Computed properties of Pb5S3Te2 (C2/m)

The starting structure is that of PbS (Fm-3m), with 2/5 of the S replaced by Te in one ordered arrangement.

Structure relaxed by r2SCAN in our DFT code. Also run on that structure: the hybrid HSE06 (our DFT code) and the hybrid HISS+SOC (our DFT code). Relaxed separately: PBEsol (our DFT code).

Computing times, on virtual CPUs of a shared AMD EPYC server
Method | k-points | One run
r2SCAN (our DFT code) | 6×6×6 | 1.9 min on 1 CPU
r2SCAN (GPAW) | 6×6×6 | not given
PBEsol (our DFT code) | 6×6×6 | 73 s on 1 CPU
HSE06 (our DFT code) | 3×3×3 | 44 s on 2 CPUs
HISS+SOC (our DFT code) | 3×3×3 | 1.8 min on 6 CPUs
One run is the wall time to compute the 10-atom cell from scratch, at fixed geometry with those k-points, plus any analysis of its bands, orbitals and charges, which differs between methods.

The formation energy's elemental references include the S8 molecule. HISS is a doubly range-separated hybrid on PBE, with exact exchange only at middle range.

{"space_group": "C2/m (No. 12)", "abc_angstrom": [14.449, 4.374, 10.816], "angles": [90, 119.44, 90], "sites": [["S", "4i", 0.3961, 0, 0.5845], ["S", "2a", 0, 0, 0], ["Te", "4i", 0.794, 0, 0.1927], ["Pb", "4i", 0.4183, 0, 0.1046], ["Pb", "2c", 0, 0, 0.5], ["Pb", "4i", 0.1965, 0, 0.3144]]}

Property | Method and value
Band gap (eV) | r2SCAN gives 0.82, HSE06 gives 0.95, PBEsol gives 0.34, HISS+SOC gives 0.36
Formation energy (eV/atom) | r2SCAN gives −0.588, PBEsol gives −0.460
Volume per atom (Å³) | r2SCAN gives 29.77, PBEsol gives 28.59
Bulk modulus (GPa) | PBEsol gives 51
Harmonic-mean hole mass (m_e) | r2SCAN gives 0.15, PBEsol gives 0.12
Shear modulus (GPa) | PBEsol gives 28
Debye temperature from elasticity (K) | PBEsol gives 203
Highest TO phonon at Γ (cm⁻¹) | PBEsol gives 194

In r2SCAN the gap is indirect; the valence edge is mainly Te p, Pb s and S p; the conduction edge is mainly Pb p. AK13 in the program VASP disagrees on the band gap, giving 1.64 eV.

The polar vibrations of monochalcogenides of Ge, Sn or Pb are sensitive to the pseudopotential, the basis and, with a narrow gap or none, the k-mesh. Under one functional, two programs can differ on them by tens of cm⁻¹, and even on whether the cell is stable, so a difference between methods needn't come from the functional. At 0 K, PBEsol finds no imaginary vibration at the zone centre, though the machine-learned potential SevenNet-l3i5 finds a vibration that is very soft or unstable.